Relaxed structures: Sc2In3AlN6

Shear strain was applied to Sc2In3AlN6 between [010] and [001]. The strain is the decrease of the right angle between them, in hundredths of a radian. Indices refer to the conventional cell of the ordered crystal (Fmmm). On the tetragonal axes of the simpler crystal in which Al and Sc aren't told apart, [001] is of the type <100> and [010] is of the type <001>. Only the atoms relaxed in the strained cells.

Sc2In3AlN6 (Fmmm), unstable to distortion according to a learned potential, relaxed in r2SCAN (VASP):
{"group": "Fmmm", "cell": {"a": 6.423, "b": 9.037, "c": 19.265}, "sites": [["Al", "8i", 0, 0, 0.163], ["In", "8f", 0.25, 0.25, 0.25], ["In", "16j", 0.25, 0.25, 0.0842], ["N", "8d", 0.25, 0, 0.25], ["N", "8h", 0, 0.2482, 0.5], ["N", "16m", 0, 0.2312, 0.1669], ["N", "16n", 0.2441, 0, 0.0866], ["Sc", "4a", 0, 0, 0], ["Sc", "4b", 0, 0, 0.5], ["Sc", "8i", 0, 0, 0.3296]]}

Sc2In3AlN6 (Fmmm), unstable to distortion according to a learned potential, relaxed in PBE (VASP):
{"group": "Fmmm", "cell": {"a": 6.466, "b": 9.104, "c": 19.392}, "sites": [["Al", "8i", 0, 0, 0.1629], ["In", "8f", 0.25, 0.25, 0.25], ["In", "16j", 0.25, 0.25, 0.0841], ["N", "8d", 0.25, 0, 0.25], ["N", "8h", 0, 0.2483, 0.5], ["N", "16m", 0, 0.2306, 0.1669], ["N", "16n", 0.2449, 0, 0.0864], ["Sc", "4a", 0, 0, 0], ["Sc", "4b", 0, 0, 0.5], ["Sc", "8i", 0, 0, 0.3295]]}

Sc2In3AlN6 (Fmmm), +0.75% shear strain between [010] and [001], relaxed in r2SCAN (VASP):
{"group": "C2/m", "cell": {"a": 9.037, "b": 6.423, "c": 10.609, "beta": 114.78}, "sites": [["Al", "4i", 0.163, 0.5, 0.8261], ["In", "4g", 0, 0.2499, 0], ["In", "8j", 0.1657, 0.2499, 0.3315], ["N", "4e", 0.25, 0.25, 0], ["N", "4i", 0.0644, 0.5, 0.1661], ["N", "4i", 0.1021, 0, 0.1663], ["N", "4i", 0.2482, 0, 0.5001], ["N", "8j", 0.0866, 0.2559, 0.6732], ["Sc", "2c", 0, 0, 0.5], ["Sc", "2d", 0, 0.5, 0.5], ["Sc", "4i", 0.1709, 0, 0.8409]]}

Sc2In3AlN6 (Fmmm), +0.75% shear strain between [010] and [001], relaxed in PBE (VASP):
{"group": "C2/m", "cell": {"a": 9.104, "b": 6.466, "c": 10.68, "beta": 114.8}, "sites": [["Al", "4i", 0.1628, 0.5, 0.8257], ["In", "4g", 0, 0.2498, 0], ["In", "8j", 0.1659, 0.2499, 0.3318], ["N", "4e", 0.25, 0.25, 0], ["N", "4i", 0.064, 0.5, 0.1661], ["N", "4i", 0.1029, 0, 0.1664], ["N", "4i", 0.2484, 0, 0.5001], ["N", "8j", 0.0864, 0.2551, 0.6727], ["Sc", "2c", 0, 0, 0.5], ["Sc", "2d", 0, 0.5, 0.5], ["Sc", "4i", 0.1713, 0, 0.8411]]}

Sc2In3AlN6 (Fmmm), +1.5% shear strain between [010] and [001], relaxed in r2SCAN (VASP):
{"group": "C2/m", "cell": {"a": 9.037, "b": 6.423, "c": 10.579, "beta": 114.42}, "sites": [["Al", "4i", 0.1629, 0.5, 0.826], ["In", "4g", 0, 0.2498, 0], ["In", "8j", 0.1657, 0.2498, 0.3315], ["N", "4e", 0.25, 0.25, 0], ["N", "4i", 0.0646, 0.5, 0.166], ["N", "4i", 0.1022, 0, 0.1663], ["N", "4i", 0.2482, 0, 0.5002], ["N", "8j", 0.0866, 0.2559, 0.6732], ["Sc", "2c", 0, 0, 0.5], ["Sc", "2d", 0, 0.5, 0.5], ["Sc", "4i", 0.1713, 0, 0.8409]]}

Sc2In3AlN6 (Fmmm), +1.5% shear strain between [010] and [001], relaxed in PBE (VASP):
{"group": "C2/m", "cell": {"a": 9.104, "b": 6.466, "c": 10.65, "beta": 114.44}, "sites": [["Al", "4i", 0.1626, 0.5, 0.8257], ["In", "4g", 0, 0.2494, 0], ["In", "8j", 0.1658, 0.2497, 0.3318], ["N", "4e", 0.25, 0.25, 0], ["N", "4i", 0.0643, 0.5, 0.166], ["N", "4i", 0.1034, 0, 0.1665], ["N", "4i", 0.2485, 0, 0.5003], ["N", "8j", 0.0863, 0.2551, 0.6728], ["Sc", "2c", 0, 0, 0.5], ["Sc", "2d", 0, 0.5, 0.5], ["Sc", "4i", 0.1723, 0, 0.8411]]}

Sc2In3AlN6 (Fmmm), +2.25% shear strain between [010] and [001], relaxed in r2SCAN (VASP):
{"group": "C2/m", "cell": {"a": 9.038, "b": 6.423, "c": 10.548, "beta": 114.07}, "sites": [["Al", "4i", 0.1627, 0.5, 0.826], ["In", "4g", 0, 0.2495, 0], ["In", "8j", 0.1656, 0.2497, 0.3315], ["N", "4e", 0.25, 0.25, 0], ["N", "4i", 0.0648, 0.5, 0.1659], ["N", "4i", 0.1026, 0, 0.1665], ["N", "4i", 0.2483, 0, 0.5003], ["N", "8j", 0.0866, 0.256, 0.6732], ["Sc", "2c", 0, 0, 0.5], ["Sc", "2d", 0, 0.5, 0.5], ["Sc", "4i", 0.1721, 0, 0.8409]]}

Sc2In3AlN6 (Fmmm), +2.25% shear strain between [010] and [001], relaxed in PBE (VASP):
{"group": "C2/m", "cell": {"a": 9.105, "b": 6.466, "c": 10.619, "beta": 114.09}, "sites": [["Al", "4i", 0.1625, 0.5, 0.8256], ["In", "4g", 0, 0.2491, 0], ["In", "8j", 0.1657, 0.2495, 0.3318], ["N", "4e", 0.25, 0.25, 0], ["N", "4i", 0.0645, 0.5, 0.1659], ["N", "4i", 0.1038, 0, 0.1666], ["N", "4i", 0.2485, 0, 0.5004], ["N", "8j", 0.0863, 0.2551, 0.6728], ["Sc", "2c", 0, 0, 0.5], ["Sc", "2d", 0, 0.5, 0.5], ["Sc", "4i", 0.1732, 0, 0.8412]]}
